Relaxed structures: PbCdSSe

In PbCdSSe, one Pb atom in 7 was replaced by In or Sb. All runs used one cell of 28 atoms, in which the atoms and the lattice relaxed.

In substituting for Pb in PbCdSSe (R3m), 1 in 7, relaxed in PBEsol:
{"group": "R3", "cell": {"a": 10.812, "c": 22.855}, "sites": [["Cd", "3a", 0, 0, 0.0971], ["Cd", "9b", 0.047, 0.2374, 0.77], ["Cd", "9b", 0.1435, 0.7156, 0.1022], ["In", "3a", 0, 0, 0.9472], ["Pb", "9b", 0.0519, 0.2397, 0.6212], ["Pb", "9b", 0.1445, 0.7137, 0.9526], ["S", "3a", 0, 0, 0.3936], ["S", "9b", 0.0459, 0.2392, 0.0597], ["S", "9b", 0.1425, 0.7139, 0.3945], ["Se", "3a", 0, 0, 0.2146], ["Se", "9b", 0.0458, 0.2336, 0.8853], ["Se", "9b", 0.1459, 0.7183, 0.2177]]}

Sb substituting for Pb in PbCdSSe (R3m), 1 in 7, relaxed in PBEsol:
{"group": "R3", "cell": {"a": 10.786, "c": 23.003}, "sites": [["Cd", "3a", 0, 0, 0.901], ["Cd", "9b", 0.0496, 0.8112, 0.5626], ["Cd", "9b", 0.1437, 0.4292, 0.8994], ["Pb", "9b", 0.046, 0.8114, 0.7106], ["Pb", "9b", 0.1482, 0.427, 0.0446], ["S", "3a", 0, 0, 0.6065], ["S", "9b", 0.0486, 0.8081, 0.2738], ["S", "9b", 0.1415, 0.427, 0.6069], ["Sb", "3a", 0, 0, 0.0591], ["Se", "3a", 0, 0, 0.7838], ["Se", "9b", 0.0544, 0.8129, 0.448], ["Se", "9b", 0.1488, 0.4353, 0.7832]]}
